Relaxed structures: Nb2CrB2

One point defect at a time was put into Nb2CrB2: Cr vacancy; Nb vacancy; N interstitial. The perfect cell has 30 atoms. Its lattice was held, and the atoms relaxed.

Nb2CrB2 (P4/mbm), relaxed in PBE:
{"group": "P4/mbm", "cell": {"a": 5.946, "c": 3.25}, "sites": [["B", "4g", 0.1103, 0.3897, 0], ["Cr", "2a", 0, 0, 0], ["Nb", "4h", 0.1809, 0.6809, 0.5]]}

A neutral Cr vacancy in Nb2CrB2 (P4/mbm), 30-atom cell, relaxed in PBE:
{"group": "P4/m", "cell": {"a": 5.946, "c": 9.749}, "sites": [["B", "4j", 0.0976, 0.3864, 0], ["B", "8l", 0.1074, 0.3888, 0.3321], ["Cr", "1a", 0, 0, 0], ["Cr", "2g", 0, 0, 0.3289], ["Cr", "2h", 0.5, 0.5, 0.3369], ["Nb", "4k", 0.1811, 0.681, 0.5], ["Nb", "8l", 0.1876, 0.6786, 0.1646]]}

A neutral Nb vacancy in Nb2CrB2 (P4/mbm), 30-atom cell, relaxed in PBE:
{"group": "Amm2", "cell": {"a": 9.749, "b": 8.408, "c": 8.408}, "sites": [["B", "2b", 0.5, 0, 0.1104], ["B", "2b", 0.5, 0, 0.8909], ["B", "4c", 0.1658, 0, 0.1098], ["B", "4c", 0.1667, 0, 0.8902], ["B", "4e", 0.5, 0.1098, 0.499], ["B", "8f", 0.1653, 0.1079, 0.5002], ["Cr", "4e", 0.5, 0.2492, 0.7501], ["Cr", "8f", 0.1633, 0.246, 0.7497], ["Nb", "2a", 0, 0, 0.3207], ["Nb", "4c", 0.3323, 0, 0.6812], ["Nb", "4c", 0.3325, 0, 0.3193], ["Nb", "4d", 0, 0.1832, 0.9986], ["Nb", "8f", 0.3319, 0.1814, 0.0003]]}

A neutral N interstitial in Nb2CrB2 (P4/mbm), 30-atom cell, relaxed in PBE:
{"group": "P4/m", "cell": {"a": 5.946, "c": 9.749}, "sites": [["B", "4k", 0.1107, 0.391, 0.5], ["B", "8l", 0.1042, 0.3864, 0.1698], ["Cr", "1b", 0, 0, 0.5], ["Cr", "1d", 0.5, 0.5, 0.5], ["Cr", "2g", 0, 0, 0.1637], ["Cr", "2h", 0.5, 0.5, 0.1885], ["N", "1c", 0.5, 0.5, 0], ["Nb", "4j", 0.1819, 0.679, 0], ["Nb", "8l", 0.1792, 0.6819, 0.335]]}
